Monoclinic SrMg5Te5Se from first principles

SrMg5Te5Se was built from SrCa5Te6 (C2/m) by replacing Ca by Mg, then replacing 16.7% of the Te by Se in an ordered pattern.

How was it computed?
We optimised the atoms and lattice with plane-wave HSE06 in VASP, keeping the symmetry. We then ran G0W0@HSE06 (VASP) on the result.

Computing times, on virtual CPUs of a shared Intel Xeon server
Method | k-points | One run
HSE06 (VASP) | 3×3×3 | 5.7 min on 8 CPUs
r2SCAN (VASP) | 4×4×4 | 3.5 min on 2 CPUs
M11 (VASP) | 3×3×2 | 5.2 min on 8 CPUs
G0W0@HSE06 (VASP) | 2×2×2 | 29 min on 16 CPUs
evGW0@r2SCAN (VASP) | 2×2×2 | 20 min on 16 CPUs
One run is the wall time to compute the 12-atom cell from scratch, at fixed geometry with those k-points, plus any analysis of its bands, orbitals and charges, which differs between methods. Semilocal runs correct the energies, forces and stresses of HSE06 (VASP) for a coarse k-mesh, and a single run's time leaves them out.

The G0W0@HSE06 gap is rough, as its basis and k-mesh aren't fully converged. Spin-orbit coupling is left out of the properties listed below, though the crystal holds Te. The HSE06 k-mesh is coarse, which can put its gap about 0.05 eV off.

Where are the atoms?
The crystal is monoclinic (Cm). Its primitive cell in POSCAR format:
SrMg5Te5Se
1.0
3.662 -6.368 0.0156
3.662 6.368 0.0156
-2.4133 0 6.8991
Mg Sr Se Te
5 1 1 5
Direct
0.4829 0.4829 0.506
0.6562 0.3305 0.9938
0.3305 0.6562 0.9938
0.8555 0.168 0.5027
0.168 0.8555 0.5027
0.0091 0.0091 0.9931
0.2603 0.2603 0.7329
0.7357 0.7357 0.2675
0.9108 0.5542 0.7424
0.0905 0.4463 0.2613
0.4463 0.0905 0.2613
0.5542 0.9108 0.7424

What does the calculation predict?
Property | Method and value
Band gap (eV) | HSE06 gives 1.60, G0W0@HSE06 gives 2.01
Formation energy (eV/atom) | HSE06 gives −1.153
Volume per atom (Å³) | HSE06 gives 26.85

In HSE06 the gap is indirect; the valence edge is mainly Te p. The self-consistent evGW0@r2SCAN in the program VASP gives a band gap of 2.06 eV. M11 typically makes a semiconductor's gap 4.2 eV too wide. The hybrid M11 in the program VASP disagrees on the band gap, giving 6.41 eV. PBEsol in the program VASP disagrees on the band gap, giving 0.92 eV.

What is known of its stability?
At 0 K, the machine-learned potential PET-OMAD-S+D3(BJ) finds no imaginary vibration at the zone centre. Its HSE06 energy of mixing from SrMg5Te6 and SrMg5Se6 in the C2/m structure is +13 meV/atom.